Crystal record: SnZrBr6 (C2/m)

The starting structure is a calculated one from the Alexandria database (agm005745628).

We optimised the atoms and lattice with plane-wave HSE06+D3 in VASP, keeping the symmetry. For comparison we relaxed it with r2SCAN+D3(BJ) (VASP) and the machine-learned potential PET-OMat-S+D3(BJ).

Computing times, on virtual CPUs of a shared Intel Xeon server
Method | k-points | One run
HSE06+D3 (VASP) | 2×2×2 | 7.3 min on 2 CPUs
r2SCAN+D3(BJ) (VASP) | 5×5×4 | 5.8 min on 1 CPU
SCAN (VASP) | 5×5×4 | 7 min on 1 CPU
TASK (VASP) | 5×5×4 | 5.9 min on 1 CPU
DSH (VASP) | 3×3×2 | 5.1 min on 8 CPUs
PET-OMat-S+D3(BJ) | n/a | under 1 s on 1 CPU
One run is the wall time to compute the 8-atom cell from scratch, at fixed geometry with those k-points, plus any analysis of its bands, orbitals and charges, which differs between methods. One run of DSH (VASP) leaves out the run for its permittivity. Semilocal runs correct the energies, forces and stresses of HSE06+D3 (VASP) for a coarse k-mesh, and a single run's time leaves them out.

The formation energy's elemental references include the Br2 molecule. HSE06+D3 (VASP): In tests on layered crystals, this functional mostly had a layer's own lattice within 1%, but put the layers 2 to 3% too far apart. The HSE06+D3 k-mesh is coarse, which can put its gap about 0.1 eV off.

The crystal is monoclinic (C2/m). Its primitive cell in extended XYZ format, in Å:
8
Lattice="3.4925 -5.9739 0.0058 3.4925 5.9739 0.0058 -2.0238 0 6.6142" pbc="T T T"
Br 0.126 0 5.132
Br 4.835 0 1.494
Br 1.057 1.861 1.535
Br 3.904 -1.861 5.091
Br 3.904 1.861 5.091
Br 1.057 -1.861 1.535
Zr 0 0 0
Sn 2.481 0 3.313

At 0 K, rev-vdW-DF2 in the program VASP finds no imaginary vibration at the zone centre, though PET-OMat-S+D3(BJ) finds a vibration that is very soft or unstable.

Property | Method and value
Band gap (eV) | HSE06+D3 gives 2.64, r2SCAN+D3(BJ) gives 2.02
Formation energy (eV/atom) | r2SCAN+D3(BJ) gives −1.496, PET-OMat-S+D3(BJ) gives −1.435
Volume per atom (Å³) | HSE06+D3 gives 34.52, r2SCAN+D3(BJ) gives 32.98, PET-OMat-S+D3(BJ) gives 32.93
Bulk modulus (GPa) | HSE06+D3 gives 14, r2SCAN+D3(BJ) gives 18, PET-OMat-S+D3(BJ) gives 17

In HSE06+D3 the gap is nearly direct; the valence edge is mainly Br p and Sn s; the conduction edge is mainly Zr d. LDA in the program GPAW disagrees on the volume per atom, giving 30.50 Å³.